Crystal record: VRe7GeSi13 (Cm)

The starting structure is that of Re4Si7 (Cm), with the Re on one of its sites replaced by V, and the Si on one of its sites replaced by Ge.

Method
VASP relaxed the atoms and the lattice in PBE, with PBE PAW potentials (Si, V_pv, Ge_d, Re), a 520 eV cutoff, Gaussian smearing of 0.1 eV and 8×3×8 k-points along the computed cell's own vectors. The spins are collinear and spin–orbit coupling is left out, so no moment has an orbital part. An atom's moment is the part within a sphere round it, so the atoms' moments needn't add up to the cell's.

Computing times, on virtual CPUs of a shared Intel Xeon server
Method | k-points | Work | Runs | Total CPU time
PBE (VASP) | 8×3×8 | 1 cell of 22 atoms, relaxed | 13 | 21 h
A total includes any relaxation, mostly from another method's geometry, and further runs for band edges, spin states, other properties or references, whose cells and meshes can differ.

The PBE formation energy is against the pure elements, each relaxed by the same method, and has no fitted corrections. In a test on known compounds, such values lay typically 0.05 eV per atom from measured enthalpies, and over 0.18 in one case of ten. It doesn't show whether the crystal is stable against other compounds.

Results
Net spin moment of the 22-atom cell: PBE gives 0.64 μB
Formation energy: PBE gives −0.335 eV/atom
Volume: PBE gives 14.00 Å³ per atom

In PBE the state given has parallel spins, and no gap or one of under 0.1 eV. Its spins started with sizes of 2.5 μB on V. The crystal was relaxed from a start with parallel spins. No other order was tried, so the true one is left open. The relaxation kept the symmetry of the atoms and their starting spins. Any distortions of under 0.02 Å were then averaged out.

Structure
The crystal is monoclinic, Cm (No. 8), with a = 23.286 Å, b = 3.151 Å, c = 8.403 Å, β = 92.4°. These and the sites are of the conventional cell, and the computed one has 22 atoms.

Element | Site | Position | Spin moment in PBE (μB)
Si | 2a | 0.1824, 0, 0.9021 | 0.00
Si | 2a | 0.3141, 0, 0.7874 | 0.00
Si | 2a | 0.4387, 0, 0.6601 | 0.00
Si | 2a | 0.5620, 0, 0.5234 | 0.00
Si | 2a | 0.8445, 0, 0.1738 | 0.00
Si | 2a | 0.0085, 0, 0.9995 | 0.00
Si | 2a | 0.1003, 0, 0.2936 | 0.00
Si | 2a | 0.2396, 0, 0.1933 | 0.00
Si | 2a | 0.7282, 0, 0.6939 | 0.00
Si | 2a | 0.8514, 0, 0.5593 | 0.00
Si | 2a | 0.9760, 0, 0.4316 | 0.00
Si | 2a | 0.5919, 0, 0.8437 | 0.00
Si | 2a | 0.4256, 0, 0.0801 | 0.00
V | 2a | 0.0199, 0, 0.7167 | 0.36
Ge | 2a | 0.6878, 0, 0.3980 | 0.00
Re | 2a | 0.1423, 0, 0.6132 | 0.08
Re | 2a | 0.2697, 0, 0.4999 | 0.01
Re | 2a | 0.3942, 0, 0.3645 | 0.00
Re | 2a | 0.5201, 0, 0.2332 | 0.02
Re | 2a | 0.6492, 0, 0.1113 | 0.02
Re | 2a | 0.7662, 0, 0.9746 | 0.01
Re | 2a | 0.8955, 0, 0.8602 | 0.03